Orthorhombic Rb2Co2NiS4 from first principles

The starting structure is a calculated one from the Open Quantum Materials Database.

Method
r2SCAN: meta-GGA DFT (our DFT code), gave the structure
HSE06: hybrid DFT (our DFT code), at the r2SCAN geometry
PBEsol: plane-wave DFT (our DFT code), relaxed for itself

Computing times, on virtual CPUs of a shared AMD EPYC server
Method | k-points | One run
r2SCAN (our DFT code) | 6×6×6 | 74 s on 2 CPUs
r2SCAN (VASP) | 6×6×6 | not given
PBEsol (our DFT code) | 6×6×6 | 78 s on 1 CPU
r2SCAN+rVV10 (our DFT code) | 6×6×6 | 47 s on 2 CPUs
HSE12s (our DFT code) | 3×3×3 | 81 s on 2 CPUs
HSE06 (our DFT code) | 3×3×3 | 63 s on 2 CPUs
PBEsol+DMFT (w2dynamics) | 8×8×8 | not given
One run is the wall time to compute the 9-atom cell from scratch, at fixed geometry with those k-points, plus any analysis of its bands, orbitals and charges, which differs between methods. Semilocal runs correct the energies, forces and stresses of HSE12s (our DFT code) and HSE06 (our DFT code) for a coarse k-mesh, and a single run's time leaves them out. DMFT's k-points and times are for primitive cells, which can have fewer atoms, and one run covers its bands and all the iterations of its loop.

The formation energy's elemental references include the S8 molecule. The HSE06 k-mesh is coarse, which can put its gap about 0.1 eV off. Bulk Rb2Co2NiS4 was computed with parallel spins. At its relaxed geometry under PBEsol, the lower of two antiparallel starts ends within 15 meV per magnetic atom, so the true order is left open.

Properties
Property | Method and value
Band gap (eV) | r2SCAN gives 0.50, HSE06 gives 1.99, PBEsol gives 0.13
Formation energy (eV/atom) | r2SCAN gives −0.842, PBEsol gives −0.731
Spin moment per atom (μB) | r2SCAN gives 0.22, HSE06 gives 0.22, PBEsol gives 0.22
Volume per atom (Å³) | r2SCAN gives 22.23, PBEsol gives 21.38

In r2SCAN the valence edge is mainly Co d and Ni d; the conduction edge is mainly Co d and S p. The hybrid HSE12s in our DFT code disagrees on the band gap, giving 2.74 eV. The machine-learned potential SevenNet-l3i5 disagrees on the volume per atom, giving 23.98 Å³. Dynamical mean-field theory (PBEsol+DMFT in w2dynamics; U = 7.3 eV and J = 0.88 eV on Co d; U = 8.5 eV and J = 0.93 eV on Ni d; a static U of 3 eV on S p) describes the paramagnet at 600 K. Such results depend on U and J, and a gap is typically 0.6 eV off. The paramagnet is an insulator, whose states are 84% Co and Ni d just below the gap and 53% just above. It has a gap of about 0.4 eV and unscreened d moments of up to 1.1 μB.

Stability
At 0 K, PBEsol finds no imaginary vibration at the zone centre, though the machine-learned potential SevenNet-l3i5 finds almost no stiffness against one strain.

Structure
data_Rb2Co2NiS4
_symmetry_space_group_name_H-M 'Fmmm'
_symmetry_Int_Tables_number 69
_cell_length_a 5.77
_cell_length_b 9.896
_cell_length_c 14.015
_cell_angle_alpha 90
_cell_angle_beta 90
_cell_angle_gamma 90
loop_
_atom_site_label
_atom_site_fract_x
_atom_site_fract_y
_atom_site_fract_z
S1 0 0.1666 0.1038
Co1 0.25 0.25 0
Ni1 0 0 0
Rb1 0 0 0.3377